Relaxed structures: Bi4Sb2Te9

Biaxial strain was applied to a sheet of Bi4Sb2Te9 in its plane. Positive strain is tensile. Only the atoms relaxed in the strained cells.

A sheet of Bi4Sb2Te9, relaxed in PBEsol:
15
Lattice="11.4119 0.0024 0 -0.8133 4.2285 0 0 0 20.538" pbc="T T F"
Te 8.153 3.76 6.538
Te 4.884 0.939 6.563
Te 0.82 2.35 6.564
Bi 2.445 0.47 8.312
Bi 9.777 1.88 8.279
Bi 5.721 3.293 8.291
Te 7.338 1.411 10.347
Te 10.578 4.227 10.339
Te 3.279 2.823 10.353
Sb 4.903 0.943 12.301
Sb 8.126 3.755 12.304
Bi 0.823 2.351 12.35
Te 2.546 0.49 14.042
Te 9.687 1.863 13.997
Te 5.71 3.291 13.957

A sheet of Bi4Sb2Te9, -1% biaxial strain in its plane, relaxed in PBEsol:
15
Lattice="11.296 0.0019 0 -0.8052 4.1865 0 0 0 20.538" pbc="T T F"
Te 4.836 0.93 6.525
Te 0.813 2.327 6.524
Te 8.069 3.723 6.497
Bi 2.421 0.466 8.294
Bi 9.677 1.861 8.258
Bi 5.664 3.26 8.273
Te 10.469 4.184 10.337
Te 7.264 1.397 10.351
Te 3.246 2.795 10.353
Sb 4.852 0.933 12.321
Sb 8.045 3.718 12.324
Bi 0.813 2.327 12.368
Te 9.59 1.844 14.037
Te 5.651 3.258 13.995
Te 2.517 0.484 14.082

A sheet of Bi4Sb2Te9, -0.5% biaxial strain in its plane, relaxed in PBEsol:
15
Lattice="11.3531 0.0019 0 -0.8093 4.2076 0 0 0 20.538" pbc="T T F"
Te 4.86 0.935 6.544
Te 0.817 2.339 6.543
Te 8.11 3.742 6.518
Bi 2.433 0.468 8.302
Bi 9.726 1.871 8.268
Bi 5.692 3.276 8.283
Te 7.301 1.404 10.349
Te 10.523 4.206 10.338
Te 3.262 2.809 10.353
Sb 4.876 0.938 12.311
Sb 8.084 3.737 12.314
Bi 0.817 2.339 12.36
Te 9.637 1.854 14.017
Te 5.679 3.274 13.976
Te 2.531 0.487 14.062

A sheet of Bi4Sb2Te9, +0.5% biaxial strain in its plane, relaxed in PBEsol:
15
Lattice="11.4672 0.0019 0 -0.8174 4.2499 0 0 0 20.538" pbc="T T F"
Te 4.908 0.944 6.582
Te 0.824 2.362 6.583
Te 8.193 3.779 6.559
Bi 2.457 0.473 8.321
Bi 9.825 1.89 8.289
Bi 5.748 3.309 8.301
Te 7.374 1.418 10.345
Te 10.63 4.248 10.34
Te 3.294 2.837 10.353
Sb 4.926 0.948 12.291
Bi 0.827 2.363 12.341
Sb 8.164 3.774 12.294
Te 5.737 3.307 13.938
Te 2.56 0.492 14.022
Te 9.732 1.872 13.977

A sheet of Bi4Sb2Te9, +1% biaxial strain in its plane, relaxed in PBEsol:
15
Lattice="11.5242 0.0019 0 -0.8215 4.2711 0 0 0 20.538" pbc="T T F"
Te 4.931 0.948 6.602
Te 0.828 2.374 6.603
Te 8.234 3.798 6.579
Bi 2.469 0.475 8.33
Bi 9.874 1.899 8.3
Bi 5.776 3.325 8.309
Te 7.41 1.425 10.344
Te 10.684 4.269 10.341
Te 3.31 2.851 10.353
Sb 4.952 0.952 12.282
Bi 0.832 2.374 12.332
Sb 8.203 3.792 12.284
Te 5.765 3.323 13.92
Te 2.574 0.495 14.003
Te 9.78 1.881 13.957
